Relaxed structures: ZrO2

The outermost plane of O on both faces of a (100) film of ZrO2 was replaced by S or Se. The film has 9 atoms in its cell. They relaxed, at the in-plane lattice that an earlier step gave it.

A (100) film of ZrO2, about 7 Å thick, relaxed in PBE (Quantum ESPRESSO):
9
Lattice="4.902 0 0 0 3.2641 0 0 0 19.8058" pbc="T T F"
O 4.236 0 6.463
Zr 4.801 1.632 7.471
O 1.114 0 8.33
O 3.464 1.632 8.983
Zr 2.451 0 9.903
O 1.438 1.632 10.822
O 3.788 0 11.476
Zr 0.101 1.632 12.335
O 0.666 0 13.343

A (100) film of ZrO2, about 7 Å thick, with S for the outermost O, relaxed in PBE (Quantum ESPRESSO):
9
Lattice="4.902 0 0 0 3.2641 0 0 0 19.8801" pbc="T T F"
S 3.983 0 5.983
Zr 4.867 1.632 7.566
O 1.094 0 8.354
O 3.48 1.632 9.061
Zr 2.451 0 9.94
O 1.422 1.632 10.819
O 3.808 0 11.526
Zr 0.035 1.632 12.314
S 0.919 0 13.897

A (100) film of ZrO2, about 7 Å thick, with Se for the outermost O, relaxed in PBE (Quantum ESPRESSO):
9
Lattice="4.902 0 0 0 3.2641 0 0 0 19.8801" pbc="T T F"
Se 3.925 0 5.831
Zr 4.883 1.632 7.577
O 1.083 0 8.357
O 3.477 1.632 9.062
Zr 2.451 0 9.94
O 1.425 1.632 10.818
O 3.819 0 11.524
Zr 0.02 1.632 12.303
Se 0.977 0 14.049
